Relaxed structures: InN

A uniaxial stress strained InN along [0001]. Positive strain is tensile. The atoms and the rest of the lattice relaxed, so that the only stress is the imposed one.

InN (P63mc), relaxed in PBE+D4 (VASP):
{"group": "P6_3mc", "cell": {"a": 3.551, "c": 5.742}, "sites": [["In", "2b", "1/3", "2/3", 0.0007], ["N", "2b", "1/3", "2/3", 0.3793]]}

InN (P63mc), -1% uniaxial strain along [0001], relaxed in PBEsol (Quantum ESPRESSO):
{"group": "P6_3mc", "cell": {"a": 3.551, "c": 5.664}, "sites": [["In", "2b", "1/3", "2/3", 0.9991], ["N", "2b", "1/3", "2/3", 0.3809]]}

InN (P63mc), -1% uniaxial strain along [0001], relaxed in PBE+D4 (VASP):
{"group": "P6_3mc", "cell": {"a": 3.561, "c": 5.684}, "sites": [["In", "2b", "1/3", "2/3", 0.9992], ["N", "2b", "1/3", "2/3", 0.3808]]}

InN (P63mc), -0.5% uniaxial strain along [0001], relaxed in PBEsol (Quantum ESPRESSO):
{"group": "P6_3mc", "cell": {"a": 3.546, "c": 5.692}, "sites": [["In", "2b", "1/3", "2/3", 0.9999], ["N", "2b", "1/3", "2/3", 0.3801]]}

InN (P63mc), -0.5% uniaxial strain along [0001], relaxed in PBE+D4 (VASP):
{"group": "P6_3mc", "cell": {"a": 3.556, "c": 5.713}, "sites": [["In", "2b", "1/3", "2/3", 0.9999], ["N", "2b", "1/3", "2/3", 0.3801]]}

InN (P63mc), +0.5% uniaxial strain along [0001], relaxed in PBEsol (Quantum ESPRESSO):
{"group": "P6_3mc", "cell": {"a": 3.536, "c": 5.749}, "sites": [["In", "2b", "1/3", "2/3", 0.0013], ["N", "2b", "1/3", "2/3", 0.3787]]}

InN (P63mc), +0.5% uniaxial strain along [0001], relaxed in PBE+D4 (VASP):
{"group": "P6_3mc", "cell": {"a": 3.547, "c": 5.77}, "sites": [["In", "2b", "1/3", "2/3", 0.0013], ["N", "2b", "1/3", "2/3", 0.3787]]}

InN (P63mc), +1% uniaxial strain along [0001], relaxed in PBEsol (Quantum ESPRESSO):
{"group": "P6_3mc", "cell": {"a": 3.531, "c": 5.778}, "sites": [["In", "2b", "1/3", "2/3", 0.0019], ["N", "2b", "1/3", "2/3", 0.3781]]}

InN (P63mc), +1% uniaxial strain along [0001], relaxed in PBE+D4 (VASP):
{"group": "P6_3mc", "cell": {"a": 3.542, "c": 5.799}, "sites": [["In", "2b", "1/3", "2/3", 0.002], ["N", "2b", "1/3", "2/3", 0.378]]}

InN (P63mc), +1% uniaxial strain along [0001], other dimensions held, relaxed in PBEsol (Quantum ESPRESSO):
{"group": "P6_3mc", "cell": {"a": 3.54, "c": 5.778}, "sites": [["In", "2b", "1/3", "2/3", 0.0017], ["N", "2b", "1/3", "2/3", 0.3783]]}

InN (P63mc), +1% uniaxial strain along [0001], other dimensions held, relaxed in PBE+D4 (VASP):
{"group": "P6_3mc", "cell": {"a": 3.551, "c": 5.799}, "sites": [["In", "2b", "1/3", "2/3", 0.0017], ["N", "2b", "1/3", "2/3", 0.3783]]}
